Relaxed structures: Ga4PAs3

In Ga4PAs3, every Ga atom was replaced by Al or In. Each began in the structure of Ga4PAs3, and the atoms and the lattice relaxed within its symmetry.

Al4PAs3 (R3m), relaxed in PBE (VASP) (doubtful):
{"group": "R3m", "cell": {"a": 4.013, "c": 39.318}, "sites": [["Al", "3a", 0, 0, 0.2481], ["Al", "3a", 0, 0, 0.5019], ["Al", "3a", 0, 0, 0.7506], ["Al", "3a", 0, 0, 0.9994], ["As", "3a", 0, 0, 0.4388], ["As", "3a", 0, 0, 0.6876], ["As", "3a", 0, 0, 0.9363], ["P", "3a", 0, 0, 0.1874]]}

In4PAs3 (R3m), relaxed in PBE (VASP):
{"group": "R3m", "cell": {"a": 4.338, "c": 42.458}, "sites": [["As", "3a", 0, 0, 0.4387], ["As", "3a", 0, 0, 0.6876], ["As", "3a", 0, 0, 0.9364], ["In", "3a", 0, 0, 0.2482], ["In", "3a", 0, 0, 0.5018], ["In", "3a", 0, 0, 0.7506], ["In", "3a", 0, 0, 0.9994], ["P", "3a", 0, 0, 0.1873]]}

Al4PAs3 (R3m), held on the lattice of Ga4PAs3, relaxed in PBE (VASP):
{"group": "R3m", "cell": {"a": 4.021, "c": 39.391}, "sites": [["Al", "3a", 0, 0, 0.2481], ["Al", "3a", 0, 0, 0.5019], ["Al", "3a", 0, 0, 0.7506], ["Al", "3a", 0, 0, 0.9994], ["As", "3a", 0, 0, 0.4388], ["As", "3a", 0, 0, 0.6875], ["As", "3a", 0, 0, 0.9363], ["P", "3a", 0, 0, 0.1874]]}
